Computed properties of AlB5N3As3 (C2)

This crystal was built from AlB5N3P3 (C2; itself made from BN by substitution) by replacing P by As.

PBE+D3(BJ): plane-wave DFT (VASP), gave the structure
HSE06@PBE: hybrid DFT (GPAW), at the PBE+D3(BJ) geometry
PET-OMat-S+D3(BJ): machine-learned potential, relaxed for itself

Computing times, on virtual CPUs of a shared server
Method | k-points | One run
PBE+D3(BJ) (VASP) | 6×6×3 | not given
r2SCAN+rVV10 (VASP) | 6×6×3 | not given
HSE06@PBE (GPAW) | 4×4×2 | 2.6 min on 4 CPUs
PET-OMat-S+D3(BJ) | n/a | under 1 s on 1 CPU
One run is the wall time to compute the 12-atom cell from scratch, at fixed geometry with those k-points, plus any analysis of its bands, orbitals and charges, which differs between methods.

A machine-learned potential finds that this structure, once disturbed, distorts and gains at least 65 meV per atom.

The crystal is monoclinic (C2). Its primitive cell in fractional coordinates:
a, b, c = 4.903, 4.903, 9.232 Å; α, β, γ = 98.1°, 98.1°, 59.88°
B 0.2893 0.0134 0.9906
B 0.0879 0.9121 0.5
B 0.9866 0.7107 0.0094
B 0.6946 0.6982 0.4986
B 0.3018 0.3054 0.5014
N 0.3611 0.9718 0.4998
N 0.0282 0.6389 0.5002
N 0.0302 0.9698 0
Al 0.6516 0.3484 0
As 0.2157 0.3417 0.8542
As 0.6947 0.3053 0.5
As 0.6583 0.7843 0.1458

Method | Band gap (eV) | Formation energy (eV/atom) | Volume per atom (Å³) | Bulk modulus (GPa)
PBE+D3(BJ) | 0.94 | −0.152 | 15.79 | n/a
HSE06@PBE | 1.62 | n/a | n/a | n/a
PET-OMat-S+D3(BJ) | n/a | −0.159 | 16.33 | 50

In PBE+D3(BJ) the gap is indirect; the valence edge is mainly As p and N p; the conduction edge is mainly B p. The tight-binding model GFN1-xTB disagrees on the volume per atom, giving 14.41 Å³.

At 0 K, PET-OMat-S+D3(BJ) finds it unstable, with imaginary vibration in a supercell of 48 atoms (down to 35i cm⁻¹).